Relaxed structures from a DFT study of Er on W's site in WS2 (P63/mmc)

They can include metastable forms and reference structures, such as a clean host or a free molecule. Learned potentials proposed many of the starting structures, and made any amorphous part.

A periodic cell (ErS36W17, charge -1), relaxed in r2SCAN+rVV10:
54
Lattice="9.5115 0 0 4.7557 8.2372 0 0 0 12.4942" pbc="T T T"
S 1.731 0.834 1.522
S 7.78 0.834 1.513
S 9.512 3.83 1.523
S 7.948 6.418 1.545
S 4.755 0.91 1.554
S 3.172 3.666 1.573
S 6.355 3.665 1.575
S 4.762 6.426 1.576
S 11.087 6.413 1.551
W 3.206 1.81 3.118
W 6.289 1.81 3.118
Er 9.496 1.819 3.115
W 4.758 4.58 3.117
W 7.928 4.638 3.119
W 11.093 4.62 3.119
W 6.398 7.291 3.117
W 9.508 7.318 3.119
W 12.633 7.287 3.118
S 1.729 0.834 4.713
S 7.785 0.833 4.721
S 4.756 0.909 4.684
S 3.175 3.667 4.663
S 6.355 3.665 4.661
S 9.512 3.826 4.713
S 4.764 6.425 4.659
S 7.946 6.418 4.692
S 11.088 6.411 4.686
S 3.17 1.829 7.809
S 6.34 1.829 7.809
S 9.511 1.829 7.809
S 4.755 4.575 7.81
S 7.925 4.575 7.81
S 11.096 4.575 7.809
S 6.341 7.322 7.811
S 9.512 7.322 7.81
S 12.68 7.322 7.809
W 1.59 0.92 9.37
W 4.761 0.921 9.369
W 7.931 0.92 9.37
W 3.175 3.665 9.369
W 6.346 3.665 9.37
W 9.517 3.666 9.369
W 4.76 6.412 9.369
W 7.931 6.411 9.369
W 11.102 6.411 9.369
S 3.169 1.83 10.93
S 6.34 1.829 10.93
S 9.51 1.831 10.929
S 4.754 4.576 10.929
S 7.926 4.576 10.928
S 11.095 4.577 10.929
S 6.34 7.322 10.929
S 9.512 7.322 10.929
S 12.68 7.322 10.929

A periodic cell (ErS36W17, charge -1, atomic moments summing to 1.7 μB), relaxed in r2SCAN+rVV10:
54
Lattice="9.5115 0 0 4.7557 8.2372 0 0 0 12.4942" pbc="T T T"
S 1.74 0.829 1.509
S 7.799 0.845 1.509
S 4.773 0.902 1.534
S 9.516 3.836 1.509
S 7.947 6.414 1.534
S 11.086 6.434 1.535
S 3.144 3.648 1.587
S 6.343 3.669 1.575
S 4.761 6.419 1.579
W 3.239 1.773 3.12
W 6.292 1.813 3.119
Er 9.515 1.829 3.12
W 4.739 4.572 3.12
W 7.906 4.636 3.12
W 11.074 4.665 3.12
W 6.401 7.27 3.119
W 9.509 7.323 3.12
W 12.634 7.294 3.12
S 1.741 0.828 4.731
S 7.8 0.843 4.73
S 4.774 0.901 4.706
S 3.144 3.648 4.652
S 6.342 3.669 4.664
S 9.516 3.835 4.732
S 4.762 6.419 4.661
S 7.947 6.413 4.706
S 11.087 6.433 4.704
S 3.17 1.829 7.808
S 6.34 1.83 7.809
S 9.511 1.83 7.807
S 4.753 4.575 7.808
S 7.924 4.575 7.809
S 11.096 4.575 7.808
S 6.34 7.321 7.809
S 9.511 7.322 7.809
S 12.681 7.322 7.807
W 1.59 0.92 9.368
W 4.76 0.921 9.368
W 7.932 0.92 9.368
W 3.175 3.665 9.367
W 6.344 3.665 9.368
W 9.516 3.665 9.367
W 4.759 6.41 9.367
W 7.93 6.411 9.367
W 11.102 6.411 9.367
S 3.169 1.829 10.928
S 6.341 1.83 10.928
S 9.511 1.83 10.928
S 4.754 4.575 10.928
S 7.925 4.575 10.925
S 11.095 4.576 10.927
S 6.339 7.321 10.927
S 9.511 7.321 10.926
S 12.681 7.322 10.927

A periodic cell (ErS36W17, charge +1, atomic moments summing to 1.7 μB), relaxed in r2SCAN+rVV10:
54
Lattice="9.5115 0 0 4.7557 8.2372 0 0 0 12.4942" pbc="T T T"
S 1.738 0.824 1.517
S 7.787 0.834 1.515
S 4.766 0.901 1.536
S 9.511 3.844 1.52
S 7.954 6.421 1.529
S 11.083 6.424 1.534
S 3.156 3.652 1.584
S 6.357 3.66 1.58
S 4.762 6.422 1.576
W 3.23 1.782 3.119
W 6.28 1.799 3.124
Er 9.507 1.827 3.118
W 4.753 4.574 3.119
W 7.915 4.66 3.122
W 11.085 4.654 3.119
W 6.405 7.27 3.116
W 9.511 7.323 3.119
W 12.625 7.283 3.114
S 1.74 0.826 4.719
S 7.786 0.838 4.722
S 4.761 0.9 4.704
S 3.154 3.657 4.654
S 6.356 3.662 4.661
S 9.508 3.843 4.72
S 4.76 6.424 4.659
S 7.95 6.428 4.709
S 11.086 6.427 4.702
S 3.171 1.827 7.814
S 6.339 1.827 7.814
S 9.511 1.828 7.812
S 4.755 4.573 7.814
S 7.926 4.574 7.813
S 11.095 4.573 7.812
S 6.34 7.32 7.815
S 9.51 7.321 7.815
S 12.682 7.321 7.812
W 1.591 0.92 9.369
W 4.761 0.921 9.371
W 7.932 0.921 9.368
W 3.175 3.666 9.368
W 6.347 3.666 9.369
W 9.517 3.666 9.367
W 4.761 6.413 9.368
W 7.931 6.411 9.368
W 11.103 6.411 9.367
S 3.166 1.83 10.925
S 6.341 1.83 10.925
S 9.509 1.831 10.924
S 4.753 4.577 10.922
S 7.925 4.576 10.922
S 11.094 4.577 10.922
S 6.339 7.323 10.924
S 9.511 7.321 10.922
S 12.678 7.323 10.922

A periodic cell (ErS36W17, atomic moments summing to 0.9 μB), relaxed in r2SCAN+rVV10:
54
Lattice="9.5115 0 0 4.7557 8.2372 0 0 0 12.4942" pbc="T T T"
S 1.743 0.823 1.52
S 7.804 0.837 1.515
S 9.523 3.813 1.522
S 7.97 6.406 1.532
S 11.094 6.415 1.54
S 4.773 0.91 1.553
S 3.176 3.66 1.577
S 6.354 3.667 1.572
S 4.774 6.438 1.581
W 3.233 1.808 3.122
W 6.303 1.819 3.12
Er 9.518 1.81 3.131
W 4.757 4.586 3.119
W 7.932 4.626 3.12
W 11.086 4.637 3.12
W 6.442 7.269 3.118
W 9.521 7.315 3.119
W 12.625 7.291 3.119
S 1.749 0.82 4.725
S 7.797 0.832 4.731
S 4.773 0.909 4.686
S 3.176 3.662 4.663
S 6.353 3.668 4.668
S 9.524 3.821 4.725
S 4.775 6.438 4.656
S 7.969 6.407 4.706
S 11.095 6.416 4.697
S 3.171 1.83 7.809
S 6.34 1.83 7.809
S 9.511 1.829 7.807
S 4.754 4.575 7.808
S 7.926 4.575 7.808
S 11.097 4.575 7.808
S 6.341 7.322 7.81
S 9.512 7.323 7.809
S 12.681 7.322 7.808
W 1.589 0.92 9.368
W 4.759 0.921 9.369
W 7.93 0.92 9.368
W 3.174 3.666 9.368
W 6.345 3.666 9.368
W 9.516 3.665 9.367
W 4.759 6.412 9.367
W 7.931 6.411 9.368
W 11.101 6.411 9.367
S 3.169 1.832 10.928
S 6.34 1.831 10.927
S 9.51 1.831 10.928
S 4.754 4.577 10.927
S 7.926 4.577 10.925
S 11.095 4.578 10.926
S 6.34 7.323 10.926
S 9.512 7.323 10.927
S 12.68 7.323 10.926

A periodic cell (ErS36W17, atomic moments summing to 2.6 μB), relaxed in r2SCAN+rVV10:
54
Lattice="9.5115 0 0 4.7557 8.2372 0 0 0 12.4942" pbc="T T T"
S 1.732 0.833 1.504
S 7.792 0.839 1.505
S 4.764 0.9 1.53
S 9.513 3.834 1.505
S 7.95 6.421 1.536
S 11.082 6.424 1.53
S 3.161 3.656 1.584
S 6.355 3.659 1.58
S 4.76 6.423 1.577
W 3.233 1.787 3.12
W 6.275 1.796 3.123
Er 9.509 1.828 3.118
W 4.755 4.576 3.119
W 7.921 4.649 3.121
W 11.089 4.652 3.119
W 6.4 7.281 3.117
W 9.514 7.326 3.119
W 12.62 7.282 3.116
S 1.733 0.834 4.733
S 7.791 0.84 4.732
S 4.761 0.899 4.711
S 3.159 3.659 4.655
S 6.355 3.66 4.66
S 9.512 3.832 4.733
S 4.759 6.423 4.659
S 7.948 6.424 4.703
S 11.085 6.425 4.707
S 3.171 1.829 7.812
S 6.339 1.828 7.811
S 9.511 1.829 7.809
S 4.755 4.574 7.81
S 7.925 4.575 7.811
S 11.095 4.574 7.81
S 6.34 7.321 7.811
S 9.509 7.321 7.813
S 12.682 7.322 7.81
W 1.59 0.92 9.368
W 4.761 0.921 9.37
W 7.932 0.921 9.368
W 3.176 3.666 9.368
W 6.345 3.665 9.368
W 9.516 3.666 9.368
W 4.76 6.411 9.368
W 7.93 6.411 9.368
W 11.102 6.411 9.367
S 3.168 1.83 10.927
S 6.341 1.83 10.927
S 9.51 1.831 10.927
S 4.754 4.576 10.926
S 7.924 4.575 10.925
S 11.096 4.577 10.925
S 6.339 7.322 10.926
S 9.51 7.32 10.924
S 12.68 7.322 10.925

A periodic cell (ErS36W17, charge -3), relaxed in r2SCAN+rVV10:
54
Lattice="9.5115 0 0 4.7557 8.2372 0 0 0 12.4942" pbc="T T T"
S 1.716 0.85 1.494
S 7.799 0.846 1.489
S 4.761 0.909 1.535
S 9.518 3.81 1.493
S 11.091 6.419 1.54
S 3.17 3.663 1.577
S 6.35 3.665 1.574
S 4.762 6.418 1.577
S 7.94 6.417 1.558
W 3.216 1.801 3.119
W 6.287 1.81 3.118
Er 9.501 1.821 3.118
W 4.755 4.578 3.119
W 7.928 4.617 3.117
W 11.091 4.627 3.118
W 6.378 7.301 3.12
W 9.514 7.326 3.119
W 12.638 7.288 3.12
S 1.716 0.85 4.745
S 7.801 0.845 4.748
S 4.762 0.909 4.703
S 3.17 3.663 4.66
S 6.351 3.666 4.66
S 9.517 3.807 4.742
S 4.761 6.417 4.663
S 7.94 6.416 4.68
S 11.092 6.418 4.698
S 3.17 1.83 7.805
S 6.34 1.83 7.805
S 9.511 1.831 7.804
S 4.755 4.577 7.802
S 7.924 4.575 7.806
S 11.096 4.576 7.805
S 6.338 7.322 7.807
S 9.51 7.322 7.806
S 12.681 7.325 7.803
W 1.59 0.92 9.368
W 4.761 0.92 9.369
W 7.931 0.92 9.369
W 3.177 3.666 9.368
W 6.343 3.663 9.368
W 9.517 3.666 9.37
W 4.758 6.41 9.369
W 7.929 6.411 9.369
W 11.102 6.411 9.368
S 3.17 1.829 10.933
S 6.342 1.828 10.934
S 9.511 1.83 10.933
S 4.756 4.575 10.935
S 7.924 4.574 10.93
S 11.097 4.576 10.931
S 6.339 7.321 10.931
S 9.511 7.32 10.931
S 12.682 7.322 10.932

A periodic cell (ErS36W17, charge -2, atomic moments summing to 0.8 μB), relaxed in r2SCAN+rVV10:
54
Lattice="9.5115 0 0 4.7557 8.2372 0 0 0 12.4942" pbc="T T T"
S 1.723 0.842 1.507
S 7.789 0.839 1.502
S 4.757 0.91 1.545
S 9.514 3.82 1.51
S 11.088 6.415 1.546
S 3.172 3.665 1.575
S 6.354 3.665 1.575
S 4.763 6.422 1.576
S 7.944 6.419 1.55
W 3.21 1.807 3.119
W 6.288 1.81 3.119
Er 9.499 1.819 3.118
W 4.757 4.579 3.119
W 7.928 4.63 3.119
W 11.094 4.622 3.119
W 6.388 7.295 3.119
W 9.51 7.322 3.119
W 12.636 7.287 3.119
S 1.723 0.841 4.729
S 7.791 0.838 4.734
S 4.758 0.909 4.693
S 3.173 3.665 4.663
S 6.353 3.665 4.662
S 9.514 3.817 4.728
S 4.763 6.421 4.662
S 7.944 6.418 4.688
S 11.089 6.414 4.692
S 3.17 1.83 7.807
S 6.34 1.83 7.807
S 9.511 1.83 7.806
S 4.755 4.576 7.806
S 7.925 4.575 7.808
S 11.096 4.576 7.806
S 6.34 7.322 7.808
S 9.511 7.322 7.808
S 12.681 7.323 7.806
W 1.59 0.92 9.369
W 4.76 0.921 9.369
W 7.931 0.92 9.369
W 3.175 3.665 9.369
W 6.345 3.665 9.369
W 9.516 3.666 9.368
W 4.76 6.411 9.368
W 7.93 6.411 9.369
W 11.102 6.411 9.368
S 3.169 1.829 10.931
S 6.341 1.829 10.931
S 9.511 1.83 10.931
S 4.755 4.575 10.931
S 7.925 4.575 10.929
S 11.096 4.576 10.93
S 6.34 7.321 10.93
S 9.511 7.321 10.929
S 12.681 7.322 10.93

A periodic cell (ErS76W37, charge -1), relaxed in r2SCAN+rVV10:
114
Lattice="-11.0967 -8.2372 0 -12.6819 5.4914 0 -6.341 0 -12.4942" pbc="T T T"
S -15.678 -7.417 -10.963
S -17.436 -4.372 -10.96
S -8.098 0.816 -10.961
S -23.743 -4.584 -10.939
S -20.58 -4.585 -10.915
S -14.286 -4.589 -10.915
S -25.287 -1.856 -10.938
S -12.705 -1.851 -10.939
S -9.572 -1.878 -10.94
S -22.164 -1.832 -10.936
S -15.841 -1.755 -10.94
S -19.035 -1.746 -10.938
S -23.794 0.897 -10.937
S -20.617 0.945 -10.937
S -14.264 0.917 -10.945
S -11.163 0.889 -10.938
S -17.442 0.952 -10.938
S -15.792 3.621 -10.937
S -19.023 3.69 -10.916
Er -17.431 -6.406 -9.374
W -14.176 -6.449 -9.373
W -25.315 -3.681 -9.373
W -22.16 -3.667 -9.373
W -12.7 -3.678 -9.373
W -19.024 -3.554 -9.373
W -15.844 -3.561 -9.373
W -8.009 -0.969 -9.374
W -23.742 -0.927 -9.373
W -20.611 -0.872 -9.373
W -17.437 -0.862 -9.373
W -14.261 -0.892 -9.373
W -11.138 -0.942 -9.373
W -22.224 1.813 -9.373
W -15.832 1.818 -9.374
W -12.7 1.827 -9.373
W -9.595 1.788 -9.374
W -19.027 1.864 -9.374
W -17.356 4.527 -9.374
S -15.678 -7.417 -7.785
S -20.58 -4.585 -7.831
S -14.285 -4.589 -7.831
S -11.112 -4.594 -7.809
S -17.436 -4.374 -7.787
S -25.287 -1.856 -7.808
S -12.705 -1.851 -7.807
S -9.571 -1.877 -7.807
S -22.164 -1.832 -7.81
S -15.841 -1.755 -7.806
S -19.034 -1.746 -7.808
S -8.097 0.817 -7.787
S -20.616 0.946 -7.81
S -14.264 0.918 -7.801
S -11.162 0.889 -7.808
S -17.442 0.953 -7.809
S -15.792 3.621 -7.81
S -19.023 3.69 -7.832
S -12.646 3.654 -7.808
S -17.437 -6.406 -4.692
S -14.264 -6.407 -4.686
S -11.096 -6.406 -4.681
S -22.192 -3.659 -4.684
S -19.023 -3.659 -4.688
S -15.85 -3.66 -4.687
S -12.681 -3.662 -4.684
S -9.512 -3.662 -4.683
S -20.609 -0.914 -4.684
S -17.437 -0.916 -4.687
S -14.266 -0.915 -4.685
S -11.096 -0.915 -4.685
S -7.926 -0.916 -4.688
S -4.754 -0.916 -4.688
S -19.023 1.832 -4.687
S -15.852 1.831 -4.686
S -12.682 1.832 -4.684
S -9.513 1.832 -4.688
S -14.267 4.578 -4.685
W -12.682 -7.322 -3.121
W -20.608 -4.575 -3.126
W -17.437 -4.575 -3.128
W -14.267 -4.577 -3.124
W -11.097 -4.576 -3.12
W -7.926 -4.575 -3.124
W -22.193 -1.83 -3.12
W -19.023 -1.83 -3.125
W -15.852 -1.831 -3.125
W -12.682 -1.831 -3.124
W -9.511 -1.83 -3.125
W -6.34 -1.83 -3.126
W -17.438 0.915 -3.126
W -14.267 0.915 -3.124
W -11.097 0.916 -3.124
W -7.926 0.916 -3.13
W -4.755 0.915 -3.128
W -15.852 3.661 -3.124
W -12.682 3.662 -3.124
S -14.269 -6.407 -1.562
S -11.096 -6.407 -1.557
S -22.192 -3.662 -1.561
S -19.022 -3.661 -1.565
S -15.852 -3.662 -1.564
S -12.683 -3.66 -1.561
S -9.51 -3.66 -1.561
S -6.341 -3.661 -1.564
S -20.606 -0.914 -1.561
S -17.437 -0.915 -1.565
S -14.268 -0.915 -1.563
S -11.096 -0.915 -1.563
S -7.925 -0.913 -1.566
S -4.755 -0.914 -1.565
S -15.853 1.83 -1.564
S -12.682 1.832 -1.563
S -9.51 1.831 -1.566
S -6.341 1.831 -1.568
S -14.268 4.575 -1.561

A periodic cell (ErS76W37, atomic moments summing to 0.9 μB), relaxed in r2SCAN+rVV10:
114
Lattice="-11.0967 -8.2372 0 -12.6819 5.4914 0 -6.341 0 -12.4942" pbc="T T T"
S -15.665 -7.42 -10.96
S -17.433 -4.377 -10.959
S -8.094 0.82 -10.958
S -23.741 -4.58 -10.937
S -20.585 -4.577 -10.917
S -14.29 -4.591 -10.908
S -25.277 -1.856 -10.94
S -9.578 -1.877 -10.943
S -22.159 -1.825 -10.937
S -12.705 -1.848 -10.939
S -19.032 -1.749 -10.935
S -15.842 -1.749 -10.94
S -23.793 0.903 -10.935
S -14.264 0.919 -10.942
S -11.158 0.895 -10.938
S -20.612 0.95 -10.939
S -17.445 0.957 -10.938
S -15.781 3.618 -10.948
S -19.019 3.707 -10.906
W -14.152 -6.454 -9.37
Er -17.426 -6.405 -9.367
W -25.316 -3.68 -9.371
W -22.161 -3.659 -9.371
W -12.702 -3.674 -9.371
W -19.029 -3.562 -9.37
W -15.857 -3.548 -9.37
W -8.033 -0.962 -9.371
W -23.736 -0.922 -9.372
W -20.607 -0.866 -9.371
W -17.435 -0.856 -9.371
W -14.259 -0.892 -9.371
W -11.139 -0.938 -9.371
W -22.217 1.814 -9.372
W -15.835 1.824 -9.371
W -12.698 1.83 -9.371
W -9.597 1.806 -9.371
W -19.029 1.866 -9.371
W -17.324 4.517 -9.37
S -15.664 -7.422 -7.778
S -20.586 -4.577 -7.824
S -14.288 -4.591 -7.832
S -11.111 -4.589 -7.808
S -17.434 -4.374 -7.779
S -25.276 -1.856 -7.801
S -9.579 -1.878 -7.8
S -22.159 -1.825 -7.806
S -12.705 -1.848 -7.803
S -19.032 -1.748 -7.806
S -15.842 -1.748 -7.801
S -8.096 0.818 -7.781
S -14.264 0.92 -7.8
S -11.158 0.895 -7.804
S -20.613 0.95 -7.804
S -17.446 0.957 -7.804
S -15.78 3.617 -7.794
S -19.019 3.706 -7.836
S -12.644 3.657 -7.806
S -17.437 -6.406 -4.691
S -14.263 -6.406 -4.684
S -11.096 -6.406 -4.679
S -22.192 -3.659 -4.683
S -19.023 -3.659 -4.687
S -15.85 -3.66 -4.686
S -12.681 -3.662 -4.683
S -9.512 -3.662 -4.682
S -20.609 -0.914 -4.683
S -17.437 -0.916 -4.685
S -14.266 -0.915 -4.684
S -11.096 -0.915 -4.684
S -7.927 -0.917 -4.686
S -4.754 -0.916 -4.686
S -19.024 1.831 -4.684
S -15.852 1.83 -4.683
S -12.682 1.832 -4.683
S -9.513 1.831 -4.687
S -14.266 4.578 -4.682
W -12.682 -7.322 -3.119
W -20.607 -4.576 -3.125
W -17.437 -4.575 -3.128
W -14.266 -4.576 -3.124
W -11.096 -4.576 -3.119
W -7.926 -4.576 -3.122
W -22.192 -1.83 -3.119
W -19.023 -1.83 -3.124
W -15.852 -1.83 -3.124
W -12.681 -1.83 -3.123
W -9.511 -1.83 -3.123
W -6.34 -1.83 -3.124
W -17.438 0.915 -3.124
W -14.267 0.916 -3.123
W -11.096 0.916 -3.124
W -7.925 0.915 -3.128
W -4.754 0.915 -3.127
W -15.852 3.661 -3.123
W -12.681 3.662 -3.123
S -14.269 -6.406 -1.562
S -11.096 -6.407 -1.557
S -22.191 -3.662 -1.561
S -19.021 -3.661 -1.565
S -15.852 -3.661 -1.565
S -12.683 -3.66 -1.561
S -9.51 -3.659 -1.561
S -6.341 -3.661 -1.563
S -20.605 -0.915 -1.561
S -17.437 -0.915 -1.564
S -14.267 -0.915 -1.563
S -11.096 -0.915 -1.563
S -7.925 -0.913 -1.565
S -4.755 -0.913 -1.565
S -15.853 1.83 -1.564
S -12.681 1.832 -1.562
S -9.509 1.83 -1.566
S -6.34 1.831 -1.569
S -14.267 4.575 -1.561

A periodic cell (ErS76W37, charge -3), relaxed in r2SCAN+rVV10:
114
Lattice="-11.0967 -8.2372 0 -12.6819 5.4914 0 -6.341 0 -12.4942" pbc="T T T"
S -15.706 -7.404 -10.992
S -17.437 -4.405 -10.994
S -8.073 0.831 -10.994
S -23.757 -4.583 -10.935
S -20.593 -4.581 -10.916
S -14.28 -4.585 -10.916
S -9.554 -1.862 -10.94
S -25.314 -1.848 -10.94
S -22.173 -1.831 -10.934
S -19.03 -1.777 -10.939
S -15.846 -1.78 -10.941
S -12.699 -1.843 -10.935
S -23.791 0.902 -10.934
S -20.615 0.936 -10.934
S -17.439 0.939 -10.934
S -14.266 0.917 -10.941
S -11.141 0.897 -10.94
S -15.812 3.635 -10.94
S -19.024 3.679 -10.915
Er -17.439 -6.404 -9.372
W -14.196 -6.432 -9.372
W -25.333 -3.675 -9.372
W -22.176 -3.664 -9.372
W -12.693 -3.671 -9.372
W -19.034 -3.586 -9.372
W -15.839 -3.585 -9.372
W -7.986 -0.964 -9.372
W -23.755 -0.929 -9.372
W -20.605 -0.885 -9.372
W -17.437 -0.882 -9.372
W -14.269 -0.897 -9.372
W -11.125 -0.932 -9.372
W -22.218 1.821 -9.372
W -19.026 1.849 -9.372
W -15.835 1.827 -9.372
W -12.694 1.822 -9.372
W -9.58 1.806 -9.372
W -17.379 4.532 -9.372
S -15.706 -7.403 -7.752
S -20.593 -4.58 -7.828
S -14.28 -4.584 -7.828
S -11.108 -4.59 -7.81
S -17.436 -4.405 -7.751
S -9.553 -1.862 -7.804
S -25.313 -1.848 -7.805
S -22.173 -1.831 -7.81
S -19.03 -1.777 -7.805
S -15.846 -1.78 -7.803
S -12.699 -1.843 -7.809
S -8.072 0.831 -7.75
S -20.615 0.936 -7.81
S -17.439 0.939 -7.81
S -14.266 0.917 -7.804
S -11.14 0.897 -7.804
S -15.812 3.635 -7.804
S -19.023 3.679 -7.829
S -12.66 3.655 -7.809
S -17.437 -6.407 -4.694
S -14.265 -6.406 -4.687
S -11.096 -6.406 -4.681
S -22.193 -3.659 -4.685
S -19.026 -3.66 -4.688
S -15.851 -3.661 -4.689
S -12.68 -3.662 -4.685
S -9.513 -3.662 -4.684
S -20.61 -0.916 -4.684
S -17.438 -0.915 -4.686
S -14.266 -0.915 -4.685
S -11.096 -0.916 -4.687
S -7.925 -0.917 -4.688
S -4.755 -0.916 -4.688
S -19.023 1.831 -4.687
S -15.852 1.831 -4.685
S -12.681 1.832 -4.686
S -9.512 1.833 -4.689
S -14.267 4.579 -4.685
W -12.682 -7.321 -3.12
W -20.609 -4.575 -3.123
W -17.437 -4.575 -3.129
W -14.267 -4.576 -3.124
W -11.097 -4.576 -3.119
W -7.926 -4.576 -3.124
W -22.193 -1.83 -3.119
W -19.023 -1.83 -3.124
W -15.852 -1.831 -3.125
W -12.681 -1.831 -3.123
W -9.51 -1.831 -3.124
W -6.339 -1.83 -3.124
W -17.438 0.916 -3.124
W -14.266 0.916 -3.124
W -11.096 0.916 -3.126
W -7.925 0.915 -3.13
W -4.755 0.916 -3.128
W -15.852 3.662 -3.124
W -12.682 3.662 -3.124
S -14.269 -6.405 -1.561
S -11.097 -6.406 -1.554
S -22.193 -3.662 -1.559
S -19.021 -3.661 -1.563
S -15.853 -3.661 -1.563
S -12.683 -3.66 -1.56
S -9.509 -3.66 -1.56
S -6.34 -3.66 -1.561
S -20.606 -0.914 -1.559
S -17.436 -0.915 -1.563
S -14.267 -0.915 -1.563
S -11.095 -0.914 -1.562
S -7.925 -0.913 -1.564
S -4.755 -0.913 -1.562
S -15.851 1.831 -1.562
S -12.68 1.831 -1.561
S -9.509 1.829 -1.565
S -6.34 1.831 -1.568
S -14.266 4.576 -1.56

A periodic cell (ErS76W37, charge -2, atomic moments summing to 0.8 μB), relaxed in r2SCAN+rVV10:
114
Lattice="-11.0967 -8.2372 0 -12.6819 5.4914 0 -6.341 0 -12.4942" pbc="T T T"
S -15.69 -7.411 -10.976
S -17.437 -4.387 -10.975
S -8.086 0.823 -10.975
S -23.75 -4.583 -10.936
S -20.586 -4.583 -10.914
S -14.282 -4.587 -10.915
S -25.301 -1.852 -10.938
S -9.562 -1.869 -10.939
S -22.168 -1.832 -10.934
S -19.032 -1.761 -10.938
S -15.843 -1.768 -10.94
S -12.702 -1.847 -10.936
S -23.792 0.899 -10.934
S -20.616 0.941 -10.935
S -17.441 0.945 -10.935
S -14.265 0.917 -10.942
S -11.152 0.893 -10.938
S -15.802 3.628 -10.938
S -19.023 3.684 -10.915
Er -17.433 -6.406 -9.372
W -14.186 -6.44 -9.372
W -25.324 -3.678 -9.372
W -22.168 -3.665 -9.372
W -12.696 -3.675 -9.372
W -19.028 -3.569 -9.371
W -15.841 -3.573 -9.372
W -7.996 -0.966 -9.372
W -23.748 -0.928 -9.372
W -20.608 -0.878 -9.372
W -17.437 -0.871 -9.372
W -14.265 -0.894 -9.372
W -11.131 -0.937 -9.371
W -22.221 1.817 -9.372
W -15.833 1.823 -9.372
W -12.697 1.825 -9.372
W -9.587 1.796 -9.372
W -19.026 1.856 -9.372
W -17.368 4.529 -9.372
S -15.69 -7.411 -7.768
S -20.585 -4.583 -7.829
S -14.282 -4.587 -7.828
S -11.11 -4.592 -7.809
S -17.436 -4.387 -7.769
S -25.3 -1.851 -7.806
S -9.562 -1.869 -7.804
S -22.168 -1.831 -7.809
S -19.032 -1.761 -7.805
S -15.843 -1.768 -7.803
S -12.701 -1.847 -7.807
S -8.085 0.824 -7.768
S -20.615 0.941 -7.809
S -17.44 0.946 -7.809
S -14.265 0.917 -7.801
S -11.151 0.893 -7.805
S -15.802 3.628 -7.806
S -19.022 3.684 -7.829
S -12.653 3.655 -7.807
S -17.437 -6.406 -4.693
S -14.264 -6.406 -4.686
S -11.096 -6.406 -4.68
S -22.193 -3.659 -4.684
S -19.024 -3.66 -4.687
S -15.85 -3.661 -4.688
S -12.681 -3.662 -4.684
S -9.513 -3.662 -4.683
S -20.609 -0.915 -4.684
S -17.438 -0.915 -4.686
S -14.266 -0.915 -4.685
S -11.096 -0.915 -4.686
S -7.926 -0.917 -4.688
S -4.755 -0.916 -4.688
S -19.023 1.831 -4.686
S -15.852 1.831 -4.685
S -12.682 1.832 -4.685
S -9.512 1.832 -4.688
S -14.267 4.578 -4.684
W -12.682 -7.321 -3.12
W -20.608 -4.575 -3.124
W -17.437 -4.575 -3.128
W -14.267 -4.576 -3.124
W -11.097 -4.576 -3.119
W -7.926 -4.576 -3.123
W -22.193 -1.83 -3.119
W -19.023 -1.83 -3.124
W -15.852 -1.831 -3.125
W -12.681 -1.831 -3.123
W -9.511 -1.83 -3.124
W -6.34 -1.83 -3.124
W -17.438 0.916 -3.124
W -14.267 0.916 -3.123
W -11.096 0.916 -3.124
W -7.926 0.916 -3.129
W -4.755 0.916 -3.128
W -15.852 3.662 -3.124
W -12.682 3.662 -3.123
S -14.269 -6.406 -1.561
S -11.096 -6.406 -1.555
S -22.193 -3.662 -1.56
S -19.022 -3.661 -1.563
S -15.853 -3.662 -1.563
S -12.683 -3.66 -1.56
S -9.509 -3.66 -1.56
S -6.34 -3.661 -1.562
S -20.606 -0.914 -1.56
S -17.437 -0.915 -1.563
S -14.267 -0.915 -1.562
S -11.096 -0.915 -1.562
S -7.925 -0.913 -1.565
S -4.755 -0.913 -1.563
S -15.852 1.831 -1.563
S -12.681 1.832 -1.561
S -9.51 1.83 -1.565
S -6.341 1.831 -1.567
S -14.267 4.575 -1.56

A periodic cell (ErS36W17, charge +1, net moment 2 μB), relaxed in HSE06:
54
Lattice="9.5115 0 0 4.7557 8.2372 0 0 0 12.4942" pbc="T T T"
S 1.746 0.82 1.524
S 7.778 0.829 1.524
S 4.762 0.898 1.544
S 9.51 3.853 1.526
S 7.954 6.422 1.537
S 11.08 6.423 1.542
S 3.154 3.651 1.596
S 6.358 3.656 1.595
S 4.759 6.423 1.591
W 3.236 1.777 3.12
W 6.272 1.789 3.124
Er 9.509 1.828 3.119
W 4.755 4.575 3.119
W 7.918 4.67 3.122
W 11.084 4.662 3.119
W 6.414 7.267 3.116
W 9.512 7.324 3.119
W 12.613 7.281 3.114
S 3.152 3.655 4.643
S 6.358 3.658 4.647
S 4.758 6.425 4.645
S 1.747 0.821 4.713
S 7.777 0.831 4.714
S 4.76 0.897 4.697
S 9.508 3.853 4.713
S 7.95 6.427 4.701
S 11.083 6.426 4.694
S 3.172 1.829 7.824
S 6.34 1.828 7.824
S 9.512 1.829 7.822
S 4.756 4.574 7.823
S 7.926 4.575 7.823
S 11.096 4.574 7.822
S 6.341 7.321 7.824
S 9.511 7.323 7.824
S 12.683 7.322 7.822
W 1.591 0.92 9.369
W 4.761 0.92 9.37
W 7.932 0.921 9.368
W 3.175 3.666 9.368
W 6.347 3.666 9.368
W 9.517 3.666 9.367
W 4.761 6.412 9.368
W 7.931 6.411 9.368
W 11.102 6.412 9.366
S 3.168 1.831 10.915
S 6.342 1.831 10.914
S 9.511 1.832 10.914
S 4.754 4.577 10.913
S 7.926 4.577 10.912
S 11.096 4.579 10.912
S 6.34 7.323 10.913
S 9.512 7.321 10.913
S 12.68 7.323 10.912
